Computed properties of AgBiAsI (R3m)

AgBiAsI was modelled from AgBiPI (R3m; itself made from SnTe by substitution) by replacing P by As.

Method
Structure relaxed by PBE+D3(BJ) in a DFT program. Relaxed separately: the machine-learned potential MACE-MPA-0+D3(BJ) and r2SCAN+D4.

Computing times, on virtual CPUs of a shared Intel Xeon (Granite Rapids) server
Method | k-points | One run
PBE+D3(BJ) | 8×8×8 | 84 s on 1 CPU
r2SCAN+D4 | 8×8×8 | 70 s on 1 CPU
MACE-MPA-0+D3(BJ) | n/a | under 1 s on 1 CPU
One run is the wall time to compute the 4-atom cell from scratch, at fixed geometry with those k-points, plus any analysis of its bands, orbitals and charges, which differs between methods.

Spin-orbit coupling is left out of the properties listed below, though the crystal holds Bi and I. The formation energy's elemental references include the I2 molecule.

Properties
Band gap (eV): PBE+D3(BJ) gives 0.00, r2SCAN+D4 gives 0.33
Formation energy (eV/atom): PBE+D3(BJ) gives −0.171, MACE-MPA-0+D3(BJ) gives −0.167, r2SCAN+D4 gives −0.199
Volume per atom (Å³): PBE+D3(BJ) gives 27.51, MACE-MPA-0+D3(BJ) gives 27.77, r2SCAN+D4 gives 28.38
Bulk modulus (GPa): PBE+D3(BJ) gives 46, MACE-MPA-0+D3(BJ) gives 39
Harmonic-mean electron mass (m_e): r2SCAN+D4 gives 0.251
Highest TO phonon at Γ (cm⁻¹): PBE+D3(BJ) gives 176, MACE-MPA-0+D3(BJ) gives 150, r2SCAN+D4 gives 183

It has no band gap in PBE+D3(BJ).

Stability
At 0 K, PBE+D3(BJ) finds no imaginary vibration at the zone centre.

Structure
Trigonal, R3m (No. 160, hexagonal axes), with a = 4.155 Å, c = 22.084 Å
As 3a (0, 0, 0.2459)
Ag 3a (0, 0, 0.5085)
I 3a (0, 0, 0.7635)
Bi 3a (0, 0, 0.9821)

Ag has 3 As at 2.86 and 3 I at 2.96 Å; Bi has 3 As at 2.85 Å.